Relaxed structures: PdPtCd4Zn2

One point defect at a time was put into PdPtCd4Zn2: Pd-on-Zn antisite (next to 8 Cd, 2 Pt and 2 Zn); Zn vacancy (next to 8 Cd, 2 Pd and 2 Zn); Cd vacancy (site 1 of 4). The perfect cell has 32 atoms. Its lattice was held, and the atoms relaxed.

PdPtCd4Zn2 (Pmm2), relaxed in PBE:
{"group": "Pmm2", "cell": {"a": 3.067, "b": 4.612, "c": 10.124}, "sites": [["Cd", "1a", 0, 0, 0.3386], ["Cd", "1a", 0, 0, 0.8397], ["Cd", "1b", 0, 0.5, 0.1617], ["Cd", "1b", 0, 0.5, 0.6646], ["Pd", "1d", 0.5, 0.5, 0.9218], ["Pt", "1d", 0.5, 0.5, 0.4238], ["Zn", "1c", 0.5, 0, 0.0745], ["Zn", "1c", 0.5, 0, 0.5752]]}

A neutral Pd-on-Zn antisite (next to 8 Cd, 2 Pt and 2 Zn) in PdPtCd4Zn2 (Pmm2), 32-atom cell, relaxed in PBE:
{"group": "Fmm2", "cell": {"a": 9.223, "b": 12.268, "c": 20.249}, "sites": [["Cd", "8c", 0, 0.1192, 0.4501], ["Cd", "8c", 0, 0.1241, 0.2052], ["Cd", "8c", 0, 0.1263, 0.7057], ["Cd", "8c", 0, 0.1299, 0.9576], ["Cd", "16e", 0.2464, 0.1251, 0.5442], ["Cd", "16e", 0.248, 0.1236, 0.7941], ["Pd", "4a", 0, 0, 0.3265], ["Pd", "8b", 0.25, 0.25, 0.1637], ["Pd", "8d", 0.2484, 0, 0.6647], ["Pt", "8b", 0.25, 0.25, 0.4132], ["Pt", "8d", 0.2392, 0, 0.9169], ["Zn", "4a", 0, 0, 0.0873], ["Zn", "4a", 0, 0, 0.5888], ["Zn", "4a", 0, 0, 0.8404], ["Zn", "8c", 0, 0.2441, 0.3366], ["Zn", "8c", 0, 0.2468, 0.0881]]}

A neutral Zn vacancy (next to 8 Cd, 2 Pd and 2 Zn) in PdPtCd4Zn2 (Pmm2), 32-atom cell, relaxed in PBE:
{"group": "Fmm2", "cell": {"a": 9.223, "b": 12.268, "c": 20.249}, "sites": [["Cd", "8c", 0, 0.117, 0.6862], ["Cd", "8c", 0, 0.1247, 0.4548], ["Cd", "8c", 0, 0.1263, 0.9591], ["Cd", "8c", 0, 0.1311, 0.2111], ["Cd", "16e", 0.2371, 0.1246, 0.7917], ["Cd", "16e", 0.2374, 0.1211, 0.547], ["Pd", "8b", 0.25, 0.25, 0.1635], ["Pd", "8d", 0.2361, 0, 0.1685], ["Pt", "8b", 0.25, 0.25, 0.4118], ["Pt", "8d", 0.2491, 0, 0.4155], ["Zn", "4a", 0, 0, 0.09], ["Zn", "4a", 0, 0, 0.3358], ["Zn", "4a", 0, 0, 0.8429], ["Zn", "8c", 0, 0.2301, 0.0854], ["Zn", "8c", 0, 0.246, 0.3383]]}

A neutral Cd vacancy (site 1 of 4) in PdPtCd4Zn2 (Pmm2), 32-atom cell, relaxed in PBE:
{"group": "Fmm2", "cell": {"a": 9.223, "b": 12.268, "c": 20.249}, "sites": [["Cd", "4a", 0, 0, 0.1706], ["Cd", "4a", 0, 0, 0.4133], ["Cd", "4a", 0, 0, 0.6718], ["Cd", "8b", 0.25, 0.25, 0.0734], ["Cd", "8b", 0.25, 0.25, 0.3332], ["Cd", "8c", 0, 0.241, 0.9199], ["Cd", "8c", 0, 0.248, 0.1647], ["Cd", "8d", 0.2232, 0, 0.8365], ["Cd", "8d", 0.2475, 0, 0.5837], ["Pd", "8c", 0, 0.122, 0.2898], ["Pd", "8c", 0, 0.1363, 0.7852], ["Pt", "8c", 0, 0.1195, 0.039], ["Pt", "8c", 0, 0.1221, 0.5357], ["Zn", "16e", 0.239, 0.1118, 0.9607], ["Zn", "16e", 0.2485, 0.1245, 0.2155]]}
